Relaxed structures: TiTaAlC

One point defect at a time was put into TiTaAlC: C vacancy (next to 6 Ti); Al-on-C antisite (next to 6 Ti); Ta vacancy. The perfect cell has 32 atoms. Its lattice was held, and the atoms relaxed.

A neutral C vacancy (next to 6 Ti) in TiTaAlC (P-3m1), 32-atom cell, relaxed in PBEsol (VASP):
{"group": "P-3m1", "cell": {"a": 6.112, "c": 13.758}, "sites": [["Al", "2d", "1/3", "2/3", 0.2466], ["Al", "6i", 0.1668, 0.3336, 0.7545], ["C", "1b", 0, 0, 0.5], ["C", "3e", 0, 0.5, 0], ["C", "3f", 0, 0.5, 0.5], ["Ta", "2d", "1/3", "2/3", 0.5905], ["Ta", "6i", 0.1666, 0.3332, 0.4089], ["Ti", "2d", "1/3", "2/3", 0.9172], ["Ti", "6i", 0.1725, 0.3451, 0.0847]]}

A neutral Al-on-C antisite (next to 6 Ti) in TiTaAlC (P-3m1), 32-atom cell, relaxed in PBEsol (VASP):
{"group": "P-3m1", "cell": {"a": 6.112, "c": 13.758}, "sites": [["Al", "1a", 0, 0, 0], ["Al", "2d", "1/3", "2/3", 0.2546], ["Al", "6i", 0.1702, 0.3404, 0.7531], ["C", "1b", 0, 0, 0.5], ["C", "3e", 0, 0.5, 0], ["C", "3f", 0, 0.5, 0.5], ["Ta", "2d", "1/3", "2/3", 0.5892], ["Ta", "6i", 0.166, 0.332, 0.4091], ["Ti", "2d", "1/3", "2/3", 0.9183], ["Ti", "6i", 0.1857, 0.3714, 0.0933]]}
